Relaxed structures: PdSe2

The crystal structure of PdSe2 at 3 GPa was changed from octahedral (1T) to pyrite or trigonal prismatic (2H). The composition was held, and the atoms and the lattice relaxed at 3 GPa within each structure's symmetry.

PdSe2 (P63/mmc), at 3 GPa, relaxed in PBEsol (Quantum ESPRESSO):
{"group": "P6_3/mmc", "cell": {"a": 3.479, "c": 10.716}, "sites": [["Pd", "2c", "1/3", "2/3", 0.25], ["Se", "4f", "1/3", "2/3", 0.6056]]}
